Relaxed structures: PbO2

Hydrostatic pressure was applied to PbO2. The atoms and the lattice relaxed at each pressure.

PbO2 (Pnnm), at 1.5 GPa, relaxed in r2SCAN (VASP):
{"group": "Pnnm", "cell": {"a": 4.955, "b": 4.978, "c": 3.411}, "sites": [["O", "4g", 0.1997, 0.8138, 0.5], ["Pb", "2a", 0, 0, 0]]}

PbO2 (Pnnm), at 1.5 GPa, relaxed in HISS (our DFT code):
{"group": "Pnnm", "cell": {"a": 4.894, "b": 4.913, "c": 3.321}, "sites": [["O", "4g", 0.1963, 0.8105, 0.5], ["Pb", "2a", 0, 0, 0]]}

PbO2 (Pnnm), at 1.5 GPa, relaxed in HSE06 (our DFT code):
{"group": "Pnnm", "cell": {"a": 4.94, "b": 4.974, "c": 3.346}, "sites": [["O", "4g", 0.1992, 0.8144, 0.5], ["Pb", "2a", 0, 0, 0]]}

PbO2 (Pnnm), at 3 GPa, relaxed in PBEsol (our DFT code):
{"group": "Pnnm", "cell": {"a": 4.909, "b": 4.96, "c": 3.398}, "sites": [["O", "4g", 0.2189, 0.8336, 0.5], ["Pb", "2a", 0, 0, 0]]}

PbO2 (Pnnm), at 3 GPa, relaxed in LDA (Quantum ESPRESSO):
{"group": "Pnnm", "cell": {"a": 4.853, "b": 4.898, "c": 3.375}, "sites": [["O", "4g", 0.22, 0.8343, 0.5], ["Pb", "2a", 0, 0, 0]]}

PbO2 (Pnnm), at 3 GPa, relaxed in r2SCAN (VASP):
{"group": "Pnnm", "cell": {"a": 4.915, "b": 4.964, "c": 3.406}, "sites": [["O", "4g", 0.2094, 0.8232, 0.5], ["Pb", "2a", 0, 0, 0]]}

PbO2 (Pnnm), at 3 GPa, relaxed in HSE06 (our DFT code):
{"group": "Pnnm", "cell": {"a": 4.9, "b": 4.963, "c": 3.345}, "sites": [["O", "4g", 0.2056, 0.82, 0.5], ["Pb", "2a", 0, 0, 0]]}

PbO2 (Pnnm), at 4.5 GPa, relaxed in PBEsol (our DFT code):
{"group": "Pnnm", "cell": {"a": 4.887, "b": 4.928, "c": 3.393}, "sites": [["O", "4g", 0.2237, 0.8385, 0.5], ["Pb", "2a", 0, 0, 0]]}

PbO2 (Pnnm), at 4.5 GPa, relaxed in LDA (Quantum ESPRESSO):
{"group": "Pnnm", "cell": {"a": 4.836, "b": 4.864, "c": 3.369}, "sites": [["O", "4g", 0.2251, 0.8399, 0.5], ["Pb", "2a", 0, 0, 0]]}

PbO2 (Pnnm), at 4.5 GPa, relaxed in r2SCAN (VASP):
{"group": "Pnnm", "cell": {"a": 4.886, "b": 4.943, "c": 3.4}, "sites": [["O", "4g", 0.2159, 0.8296, 0.5], ["Pb", "2a", 0, 0, 0]]}

PbO2 (Pnnm), at 4.5 GPa, relaxed in HSE06 (our DFT code):
{"group": "Pnnm", "cell": {"a": 4.872, "b": 4.944, "c": 3.344}, "sites": [["O", "4g", 0.2088, 0.8228, 0.5], ["Pb", "2a", 0, 0, 0]]}
